Relaxed structures: LiCuPO4

In LiCuPO4, one O atom in 16 (site 3 of 8) was replaced by N or F. All runs used one cell of 28 atoms, in which the atoms and the lattice relaxed.

LiCuPO4 (P-1), spin-polarized, relaxed in PBE (VASP):
{"group": "P-1", "cell": {"a": 5.836, "b": 6.067, "c": 9.329, "alpha": 76.39, "beta": 80.78, "gamma": 79.05}, "sites": [["Cu", "2i", 0.2429, 0.9856, 0.7509], ["Cu", "2i", 0.289, 0.831, 0.3433], ["Li", "2i", 0.1604, 0.5089, 0.7332], ["Li", "2i", 0.3196, 0.6626, 0.0292], ["O", "2i", 0.0714, 0.7458, 0.8784], ["O", "2i", 0.1842, 0.2037, 0.881], ["O", "2i", 0.2064, 0.1195, 0.3953], ["O", "2i", 0.2162, 0.5339, 0.3639], ["O", "2i", 0.2718, 0.9243, 0.1254], ["O", "2i", 0.3472, 0.2559, 0.5987], ["O", "2i", 0.3505, 0.338, 0.072], ["O", "2i", 0.3896, 0.7398, 0.6436], ["P", "2i", 0.19, 0.1802, 0.051], ["P", "2i", 0.3474, 0.2911, 0.4244]]}

N substituting for O (site 3 of 8) in LiCuPO4 (P-1), 1 in 16, spin-polarized, relaxed in PBE (VASP):
28
Lattice="5.7859 -0.1138 -0.0805 1.1478 5.9677 0.0214 1.5478 1.8917 9.0604" pbc="T T T"
Li 2.675 3.951 0.235
P 1.389 1.086 0.449
O 2.545 2.074 0.548
O 5.86 1.569 0.998
O 5.869 4.841 1.072
O 2.865 5.687 1.12
Cu 4.781 0.448 2.214
Li 5.92 3.377 2.465
O 4.374 2.166 3.09
Cu 3.142 5.508 3.116
O 2.374 3.78 3.258
O 1.937 1.376 3.524
O 5.254 5.134 3.647
P 3.002 2.453 3.764
P 5.467 5.292 5.216
O 3.29 2.586 5.326
O 6.522 6.379 5.481
O 6.057 3.971 5.778
O 4.066 5.615 5.821
Cu 5.26 2.241 5.978
Li 2.448 4.524 6.541
Cu 3.727 7.298 6.825
O 5.701 2.037 7.943
N 2.604 2.862 7.878
O 2.658 6.143 7.993
O 5.971 5.642 8.384
P 7.125 6.61 8.601
Li 5.86 3.787 8.752

F substituting for O (site 3 of 8) in LiCuPO4 (P-1), 1 in 16, spin-polarized, relaxed in PBE (VASP):
28
Lattice="5.7414 -0.096 -0.0989 1.1571 6.0101 0.0661 1.5146 1.9826 9.1171" pbc="T T T"
Li 2.648 4.139 0.218
P 1.422 1.291 0.627
O 2.57 2.256 0.695
O 5.812 1.744 1.054
O 5.819 4.98 1.088
O 2.863 5.872 1.137
Cu 4.725 0.519 2.233
Li 5.823 3.48 2.467
Cu 3.159 5.541 3.193
O 4.362 2.192 3.265
O 2.366 3.819 3.344
O 1.914 1.387 3.531
O 5.237 5.173 3.668
P 2.948 2.477 3.853
P 5.481 5.261 5.242
O 3.109 2.557 5.44
O 6.494 6.375 5.529
O 6.157 3.946 5.726
Cu 5.381 2.204 5.938
O 4.078 5.44 5.884
Li 2.456 4.344 6.296
Cu 3.438 7.207 6.614
O 5.592 2.206 7.968
F 2.636 3.155 8.132
O 2.611 6.335 8.103
O 5.879 5.85 8.467
P 7.038 6.818 8.669
Li 5.765 3.988 8.802
